Relaxed structures: Cu2ZnHfS4

Biaxial strain was applied to Cu2ZnHfS4 in the (001) plane. Positive strain is tensile. The atoms and the rest of the lattice relaxed, so that the only stress is the imposed one.

Cu2ZnHfS4 (I-42m), relaxed in PBEsol+U (VASP):
{"group": "I-42m", "cell": {"a": 5.389, "c": 10.498}, "sites": [["Cu", "4d", 0, 0.5, 0.25], ["Hf", "2b", 0, 0, 0.5], ["S", "8i", 0.2416, 0.2416, 0.87], ["Zn", "2a", 0, 0, 0]]}

Cu2ZnHfS4 (I-42m), -0.8% biaxial strain in the (001) plane, relaxed in r2SCAN (our DFT code):
{"group": "I-42m", "cell": {"a": 5.407, "c": 10.736}, "sites": [["Cu", "4d", 0, 0.5, 0.25], ["Hf", "2b", 0, 0, 0.5], ["S", "8i", 0.2443, 0.2443, 0.8694], ["Zn", "2a", 0, 0, 0]]}

Cu2ZnHfS4 (I-42m), -0.8% biaxial strain in the (001) plane, relaxed in PBEsol (our DFT code):
{"group": "I-42m", "cell": {"a": 5.365, "c": 10.626}, "sites": [["Cu", "4d", 0, 0.5, 0.25], ["Hf", "2b", 0, 0, 0.5], ["S", "8i", 0.2435, 0.2435, 0.8679], ["Zn", "2a", 0, 0, 0]]}

Cu2ZnHfS4 (I-42m), -0.8% biaxial strain in the (001) plane, relaxed in PBEsol+U (VASP):
{"group": "I-42m", "cell": {"a": 5.346, "c": 10.618}, "sites": [["Cu", "4d", 0, 0.5, 0.25], ["Hf", "2b", 0, 0, 0.5], ["S", "8i", 0.2414, 0.2414, 0.87], ["Zn", "2a", 0, 0, 0]]}

Cu2ZnHfS4 (I-42m), +0.8% biaxial strain in the (001) plane, relaxed in r2SCAN (our DFT code):
{"group": "I-42m", "cell": {"a": 5.494, "c": 10.499}, "sites": [["Cu", "4d", 0, 0.5, 0.25], ["Hf", "2b", 0, 0, 0.5], ["S", "8i", 0.2447, 0.2447, 0.8694], ["Zn", "2a", 0, 0, 0]]}

Cu2ZnHfS4 (I-42m), +0.8% biaxial strain in the (001) plane, relaxed in PBEsol (our DFT code):
{"group": "I-42m", "cell": {"a": 5.451, "c": 10.383}, "sites": [["Cu", "4d", 0, 0.5, 0.25], ["Hf", "2b", 0, 0, 0.5], ["S", "8i", 0.2439, 0.2439, 0.8679], ["Zn", "2a", 0, 0, 0]]}

Cu2ZnHfS4 (I-42m), +0.8% biaxial strain in the (001) plane, relaxed in PBEsol+U (VASP):
{"group": "I-42m", "cell": {"a": 5.432, "c": 10.375}, "sites": [["Cu", "4d", 0, 0.5, 0.25], ["Hf", "2b", 0, 0, 0.5], ["S", "8i", 0.2418, 0.2418, 0.87], ["Zn", "2a", 0, 0, 0]]}

Cu2ZnHfS4 (I-42m), +1.6% biaxial strain in the (001) plane, relaxed in r2SCAN (our DFT code):
{"group": "I-42m", "cell": {"a": 5.538, "c": 10.381}, "sites": [["Cu", "4d", 0, 0.5, 0.25], ["Hf", "2b", 0, 0, 0.5], ["S", "8i", 0.2449, 0.2449, 0.8694], ["Zn", "2a", 0, 0, 0]]}

Cu2ZnHfS4 (I-42m), +1.6% biaxial strain in the (001) plane, relaxed in PBEsol (our DFT code):
{"group": "I-42m", "cell": {"a": 5.495, "c": 10.262}, "sites": [["Cu", "4d", 0, 0.5, 0.25], ["Hf", "2b", 0, 0, 0.5], ["S", "8i", 0.2441, 0.2441, 0.8679], ["Zn", "2a", 0, 0, 0]]}

Cu2ZnHfS4 (I-42m), +1.6% biaxial strain in the (001) plane, relaxed in PBEsol+U (VASP):
{"group": "I-42m", "cell": {"a": 5.475, "c": 10.254}, "sites": [["Cu", "4d", 0, 0.5, 0.25], ["Hf", "2b", 0, 0, 0.5], ["S", "8i", 0.2421, 0.2421, 0.87], ["Zn", "2a", 0, 0, 0]]}

Cu2ZnHfS4 (I-42m), +1.6% biaxial strain in the (001) plane, other dimensions held, relaxed in r2SCAN (our DFT code):
{"group": "I-42m", "cell": {"a": 5.538, "c": 10.618}, "sites": [["Cu", "4d", 0, 0.5, 0.25], ["Hf", "2b", 0, 0, 0.5], ["S", "8i", 0.2457, 0.2457, 0.8701], ["Zn", "2a", 0, 0, 0]]}

Cu2ZnHfS4 (I-42m), +1.6% biaxial strain in the (001) plane, other dimensions held, relaxed in PBEsol (our DFT code):
{"group": "I-42m", "cell": {"a": 5.495, "c": 10.504}, "sites": [["Cu", "4d", 0, 0.5, 0.25], ["Hf", "2b", 0, 0, 0.5], ["S", "8i", 0.2449, 0.2449, 0.8685], ["Zn", "2a", 0, 0, 0]]}

Cu2ZnHfS4 (I-42m), +1.6% biaxial strain in the (001) plane, other dimensions held, relaxed in PBEsol+U (VASP):
{"group": "I-42m", "cell": {"a": 5.475, "c": 10.498}, "sites": [["Cu", "4d", 0, 0.5, 0.25], ["Hf", "2b", 0, 0, 0.5], ["S", "8i", 0.2429, 0.2429, 0.8707], ["Zn", "2a", 0, 0, 0]]}
